Cubic Fe5Pd5B2 from first principles

The starting structure is that of Pd5Cu5B2 (F-43m), with Cu replaced by Fe.

VASP relaxed the atoms and the lattice in PBE, with PBE PAW potentials (B, Fe_pv, Pd), a 520 eV cutoff, Gaussian smearing of 0.1 eV and 4×4×4 k-points along the computed cell's own vectors. The spins are collinear and spin–orbit coupling is left out, so no moment has an orbital part. An atom's moment is the part within a sphere round it, so the atoms' moments needn't add up to the cell's. In a test, such moments on V to Ni lay typically 0.2 to 0.4 μB from measured ordered moments. In a test, a search of spin orders like the one below ended with antiparallel spins for three in four known antiferromagnets, and with parallel ones for seven in eight ferromagnets.

Computing times, on virtual CPUs of a shared Intel Xeon server
Method | k-points | Work | Runs | Total CPU time
PBE (VASP) | 4×4×4 | 1 cell of 24 atoms, relaxed | 4 | 3.3 h
A total includes any relaxation, mostly from another method's geometry, and further runs for band edges, spin states, other properties or references, whose cells and meshes can differ.

The PBE formation energy is against the pure elements, each relaxed by the same method, and has no fitted corrections. In a test on known compounds, such values lay typically 0.05 eV per atom from measured enthalpies, and over 0.18 in one case of ten. It doesn't show whether the crystal is stable against other compounds.

The crystal is cubic (F-43m). Its 24-atom cell in extended XYZ format, in Å:
24
Lattice="0 5.3043 5.3043 5.3043 0 5.3043 5.3043 5.3043 0" pbc="T T T"
B 4.098 6.511 6.511
B 4.098 4.098 4.098
B 6.511 4.098 6.511
B 6.511 6.511 4.098
Fe 8.762 5.304 5.304
Fe 5.304 8.762 5.304
Fe 1.846 5.304 5.304
Fe 5.304 1.846 5.304
Fe 5.304 5.304 8.762
Fe 5.304 5.304 1.846
Fe 8.831 7.082 7.082
Fe 8.831 8.831 8.831
Fe 7.082 8.831 7.082
Fe 7.082 7.082 8.831
Pd 4.743 2.652 2.652
Pd 2.652 4.743 2.652
Pd 0.561 2.652 2.652
Pd 2.652 0.561 2.652
Pd 2.652 2.652 4.743
Pd 2.652 2.652 0.561
Pd 6.314 4.294 4.294
Pd 6.314 6.314 6.314
Pd 4.294 6.314 4.294
Pd 4.294 4.294 6.314

Spin moments in μB, in the same order of atoms:
PBE: −0.05 −0.05 −0.05 −0.05 2.82 2.82 2.82 2.82 2.82 2.82 2.61 2.61 2.61 2.61 0.08 0.08 0.08 0.08 0.08 0.08 0.02 0.02 0.02 0.02

Net spin moment of the 24-atom cell: PBE gives 27.65 μB
Formation energy: PBE gives −0.100 eV/atom
Volume: PBE gives 12.44 Å³ per atom

In PBE the state given has parallel spins, and no gap or one of under 0.1 eV. Its spins started with sizes of 3 μB on Fe. The crystal was first relaxed from a start with parallel spins, and two other patterns of signs were then tried at that geometry. The first state is the one given. The nearest other had antiparallel spins that don't cancel, with a net moment of 21.83 μB for this cell, and lay 77 meV per atom of Fe above it. An order that wasn't tried may lie lower. The relaxation kept the symmetry of the atoms and their starting spins. Any distortions of under 0.02 Å were then averaged out.